Triclinic Ir4Al5 from first principles

This crystal was derived from Ag4Al5 (P-1) by replacing Ag by Ir.

Structure relaxed by r2SCAN in a DFT program. Relaxed separately: the hybrid HSE06 and PBEsol.

Computing times, on virtual CPUs of a shared AMD EPYC server
Method | k-points | One run
r2SCAN | 7×8×5 | 70 s on 1 CPU
PBEsol | 7×8×5 | 50 s on 1 CPU
r2SCAN (second run) | 7×8×5 | 1.7 min on 2 CPUs
HSE12s+SOC | 7×8×5 | 3 min on 16 CPUs
HSE06 | 7×8×5 | 50 s on 6 CPUs
One run is the wall time to compute the 9-atom cell from scratch, at fixed geometry with those k-points, plus any analysis of its bands, orbitals and charges, which differs between methods.

The cell's proportions changed by 74% as it relaxed. To within 0.02 Å, the relaxed crystal has the higher symmetry C2/m. In a test of crystals so near a higher symmetry, about one in twenty had stopped over 1 meV per atom short of its minimum. HSE06 tends to make a metal's bands too wide and its moments too large, so a GGA is often nearer to measurement. The density of states is a broadened average over interpolated bands, and can be 20% or more from the value at the Fermi level itself.

The crystal is triclinic (P-1). Its primitive cell in JSON:
{"lattice_angstrom": [[5.5989, 0.9947, 0.4908], [3.6088, 4.4178, -0.1644], [1.2085, 1.8569, 6.0163]], "species": ["Al", "Al", "Al", "Al", "Al", "Ir", "Ir", "Ir", "Ir"], "fractional": [[0.0, 0.0, 0.0], [0.2316, 0.2316, 0.6364], [0.7684, 0.7684, 0.3636], [0.3363, 0.3364, 0.9581], [0.6637, 0.6636, 0.0419], [0.1305, 0.1297, 0.3031], [0.8695, 0.8703, 0.6969], [0.4198, 0.4204, 0.2714], [0.5802, 0.5796, 0.7286]]}

Formation energy (eV/atom): r2SCAN gives −0.688, HSE06 gives −0.777, PBEsol gives −0.593
Volume per atom (Å³): r2SCAN gives 14.38, HSE06 gives 14.31, PBEsol gives 14.07
Density of states at E_F (states/eV per atom): r2SCAN gives 0.20, HSE06 gives 0.15, PBEsol gives 0.30
Highest phonon at Γ (cm⁻¹): PBEsol gives 418

It has no band gap in r2SCAN, and the states at the Fermi level are mainly Ir d and Al p. It has none in HSE12s+SOC or HSE06 either.

At 0 K, PBEsol finds no imaginary vibration at the zone centre.